Relaxed structures: PbSnO2

In a sheet of PbSnO2, a fraction x of the Pb atoms was replaced by Sr. Every composition used one cell of 12 atoms with 3 of these sites, and the atoms and the in-plane lattice relaxed.

A sheet of PbSnO2, relaxed in PBE (VASP):
12
Lattice="-3.9413 7.8828 0 -3.9415 -3.9415 0 0 0 15.3636" pbc="T T F"
Sn -1.971 0 6.487
Sn -5.912 3.941 6.487
Sn -1.971 3.941 6.487
O -1.971 -1.971 7.629
O -3.941 0 7.629
O 0 0 7.629
O -5.912 1.971 7.629
O -1.971 1.971 7.629
O -3.941 3.941 7.629
Pb -3.941 -1.971 8.874
Pb -3.941 1.971 8.874
Pb -3.941 5.912 8.874

A sheet of PbSnO2, relaxed in BLYP (SIESTA):
12
Lattice="-4.075 8.15 0 -4.075 -4.075 0 0 0 15.3636" pbc="T T F"
Sn -2.038 0 6.48
Sn -6.113 4.075 6.48
Sn -2.038 4.075 6.48
O -2.038 -2.038 7.63
O -4.075 0 7.63
O 0 0 7.63
O -6.113 2.038 7.63
O -2.038 2.038 7.63
O -4.075 4.075 7.63
Pb -4.075 -2.038 8.879
Pb -4.075 2.038 8.879
Pb -4.075 6.113 8.879

A sheet of SrPb2Sn3O6, relaxed in PBE (VASP):
12
Lattice="-4.0094 8.0225 0 -4.0131 -4.0131 0 0 0 15.4069" pbc="T T F"
Sn -5.993 -0.027 6.536
Sn -6.042 4.035 6.536
Sn -2.006 -0.001 6.57
O -6.017 2.004 7.632
O -4.011 4.011 7.632
O -4.021 0.054 7.675
O -2.061 2.014 7.675
O -5.96 6.007 7.675
O -4 7.967 7.675
Sr -4.012 -2.007 8.834
Pb -4.038 2.032 8.844
Pb -3.983 5.989 8.844

A sheet of SrPb2Sn3O6, relaxed in BLYP (SIESTA):
12
Lattice="-4.1467 8.2983 0 -4.1516 -4.1516 0 0 0 15.4069" pbc="T T F"
Sn -6.211 -0.017 6.538
Sn -6.238 4.162 6.538
Sn -2.075 -0.001 6.568
O -6.224 2.073 7.64
O -4.148 4.148 7.64
O -4.158 0.051 7.678
O -2.127 2.082 7.678
O -6.17 6.215 7.678
O -4.139 8.246 7.678
Sr -4.151 -2.077 8.776
Pb -4.171 2.096 8.857
Pb -4.125 6.201 8.857

A sheet of Sr2PbSn3O6, relaxed in PBE (VASP):
12
Lattice="-4.1093 8.2277 0 -4.1183 -4.1183 0 0 0 15.4052" pbc="T T F"
Sn -6.17 4.111 6.499
Sn -6.107 -0.07 6.667
Sn -2.123 0.064 6.667
O -6.24 2.061 7.585
O -4.12 4.181 7.585
O -6.1 6.161 7.585
O -4.102 8.159 7.585
O -4.115 -0.003 7.839
O -2.056 2.056 7.839
Pb -4.111 6.17 8.711
Sr -4.03 -2.148 8.778
Sr -4.201 2.142 8.778

A sheet of Sr2PbSn3O6, relaxed in BLYP (SIESTA):
12
Lattice="-4.2562 8.517 0 -4.2607 -4.2607 0 0 0 15.4052" pbc="T T F"
Sn -6.361 -0.03 6.644
Sn -2.158 0.027 6.644
Sn -6.387 4.257 6.56
O -6.452 2.135 7.641
O -4.265 4.322 7.641
O -6.323 6.379 7.641
O -4.249 8.453 7.641
O -4.259 -0.002 7.761
O -2.129 2.129 7.761
Sr -4.213 -2.178 8.7
Sr -4.305 2.175 8.7
Pb -4.257 6.387 8.781

A sheet of SrSnO2, relaxed in PBE (VASP):
12
Lattice="-4.3049 8.6097 0 -4.3048 -4.3048 0 0 0 15.4034" pbc="T T F"
Sn -2.152 0 6.72
Sn -6.457 4.305 6.72
Sn -2.152 4.305 6.72
O -2.152 -2.152 7.685
O -4.305 0 7.685
O 0 0 7.685
O -6.457 2.152 7.685
O -2.152 2.152 7.685
O -4.305 4.305 7.685
Sr -4.305 -2.152 8.611
Sr -4.305 2.152 8.611
Sr -4.305 6.457 8.611

A sheet of SrSnO2, relaxed in BLYP (SIESTA):
12
Lattice="-4.4218 8.8428 0 -4.421 -4.421 0 0 0 15.4034" pbc="T T F"
Sn -2.211 0 6.72
Sn -6.632 4.422 6.72
Sn -2.211 4.421 6.72
O -2.211 -2.211 7.705
O -4.421 0 7.705
O 0 0 7.705
O -6.632 2.211 7.705
O -2.211 2.211 7.705
O -4.422 4.422 7.705
Sr -4.421 -2.21 8.572
Sr -4.421 2.211 8.572
Sr -4.422 6.632 8.572
